Relaxed structures: MgZnO2

Films of MgZnO2 with (001) faces were cut to different thicknesses. Each has the bulk's composition, and bare surfaces. The in-plane lattice was held at the bulk's, and all atoms relaxed.

MgZnO2 (I41/amd), relaxed in PBE (VASP):
{"group": "I4_1/amd", "origin": 2, "cell": {"a": 4.283, "c": 8.634}, "sites": [["Mg", "4b", 0, 0.25, 0.375], ["O", "8e", 0, 0.25, 0.13], ["Zn", "4a", 0, 0.25, 0.875]]}

The (001) surface of MgZnO2 (I41/amd), 4.3 Å film, relaxed in PBE (VASP):
8
Lattice="4.283 0 0 0 4.283 0 0 0 15.2449" pbc="T T F"
O 0 2.141 6.478
Mg 0 0 6.581
O 2.141 0 6.554
Zn 2.141 2.141 6.593
O 0 0 8.691
Mg 2.141 0 8.664
Zn 0 2.141 8.652
O 2.141 2.141 8.767

The (001) surface of MgZnO2 (I41/amd), 6.5 Å film, relaxed in PBE (VASP):
12
Lattice="4.283 0 0 0 4.283 0 0 0 17.4034" pbc="T T F"
O 0 2.141 6.487
Mg 0 0 6.577
O 2.141 0 6.564
Zn 2.141 2.141 6.572
O 0 0 8.664
Mg 2.141 0 8.702
Zn 0 2.141 8.702
O 2.141 2.141 8.74
Zn 0 0 10.831
O 2.141 0 10.839
Mg 2.141 2.141 10.827
O 0 2.141 10.917

The (001) surface of MgZnO2 (I41/amd), 8.6 Å film, relaxed in PBE (VASP):
16
Lattice="4.283 0 0 0 4.283 0 0 0 19.5618" pbc="T T F"
O 0 2.141 6.481
Mg 0 0 6.577
O 2.141 0 6.563
Zn 2.141 2.141 6.575
O 0 0 8.668
Mg 2.141 0 8.697
Zn 0 2.141 8.686
O 2.141 2.141 8.748
O 2.141 0 10.814
Zn 0 0 10.875
O 0 2.141 10.894
Mg 2.141 2.141 10.865
Zn 2.141 0 12.987
Mg 0 2.141 12.985
O 2.141 2.141 12.999
O 0 0 13.08
